Relaxed structures: Cs2HfF4Br2

Biaxial strain was applied to Cs2HfF4Br2 in the (001) plane. Positive strain is tensile. Indices refer to the conventional cell of the ordered crystal (C2/m). The atoms and the rest of the lattice relaxed, so that the only stress is the imposed one.

Cs2HfF4Br2 (C2/m), +1% biaxial strain in the (001) plane, relaxed in r2SCAN (VASP):
{"group": "C2/m", "cell": {"a": 14.56, "b": 6.479, "c": 5.465, "beta": 91.96}, "sites": [["Br", "4i", 0.1773, 0, 0.8883], ["Cs", "4i", 0.1324, 0.5, 0.5892], ["F", "8j", 0.0257, 0.2207, 0.2416], ["Hf", "2a", 0, 0, 0]]}

Cs2HfF4Br2 (C2/m), +1% biaxial strain in the (001) plane, relaxed in PBEsol (GPAW):
{"group": "C2/m", "cell": {"a": 14.212, "b": 6.455, "c": 5.493, "beta": 92.29}, "sites": [["Br", "4i", 0.1796, 0, 0.8782], ["Cs", "4i", 0.1326, 0.5, 0.603], ["F", "8j", 0.0292, 0.2233, 0.2412], ["Hf", "2a", 0, 0, 0]]}

Cs2HfF4Br2 (C2/m), +2% biaxial strain in the (001) plane, relaxed in r2SCAN (VASP):
{"group": "C2/m", "cell": {"a": 14.704, "b": 6.543, "c": 5.418, "beta": 92.18}, "sites": [["Br", "4i", 0.1755, 0, 0.8867], ["Cs", "4i", 0.1313, 0.5, 0.5922], ["F", "8j", 0.026, 0.2192, 0.2427], ["Hf", "2a", 0, 0, 0]]}

Cs2HfF4Br2 (C2/m), +2% biaxial strain in the (001) plane, relaxed in PBEsol (GPAW):
{"group": "C2/m", "cell": {"a": 14.352, "b": 6.519, "c": 5.445, "beta": 92.48}, "sites": [["Br", "4i", 0.1779, 0, 0.8767], ["Cs", "4i", 0.1315, 0.5, 0.6059], ["F", "8j", 0.0294, 0.2218, 0.2424], ["Hf", "2a", 0, 0, 0]]}

Cs2HfF4Br2 (C2/m), +3% biaxial strain in the (001) plane, relaxed in r2SCAN (VASP) (doubtful: two programs disagree under PBEsol):
{"group": "C2/m", "cell": {"a": 14.848, "b": 6.608, "c": 5.374, "beta": 92.34}, "sites": [["Br", "4i", 0.1738, 0, 0.8839], ["Cs", "4i", 0.1302, 0.5, 0.5952], ["F", "8j", 0.0265, 0.2177, 0.2437], ["Hf", "2a", 0, 0, 0]]}

Cs2HfF4Br2 (C2/m), +3% biaxial strain in the (001) plane, relaxed in PBEsol (GPAW) (doubtful: two programs disagree under PBEsol):
{"group": "C2/m", "cell": {"a": 14.493, "b": 6.583, "c": 5.401, "beta": 92.8}, "sites": [["Br", "4i", 0.1761, 0, 0.8754], ["Cs", "4i", 0.1304, 0.5, 0.61], ["F", "8j", 0.0298, 0.2204, 0.2435], ["Hf", "2a", 0, 0, 0]]}

Cs2HfF4Br2 (C2/m), +3% biaxial strain in the (001) plane, other dimensions held, relaxed in r2SCAN (VASP):
{"group": "C2/m", "cell": {"a": 14.848, "b": 6.608, "c": 5.509, "beta": 91.94}, "sites": [["Br", "4i", 0.1742, 0, 0.8879], ["Cs", "4i", 0.1293, 0.5, 0.591], ["F", "8j", 0.0249, 0.2171, 0.2397], ["Hf", "2a", 0, 0, 0]]}

Cs2HfF4Br2 (C2/m), +3% biaxial strain in the (001) plane, other dimensions held, relaxed in PBEsol (GPAW):
{"group": "C2/m", "cell": {"a": 14.493, "b": 6.583, "c": 5.543, "beta": 92.26}, "sites": [["Br", "4i", 0.1766, 0, 0.8793], ["Cs", "4i", 0.1294, 0.5, 0.6063], ["F", "8j", 0.028, 0.2197, 0.2392], ["Hf", "2a", 0, 0, 0]]}
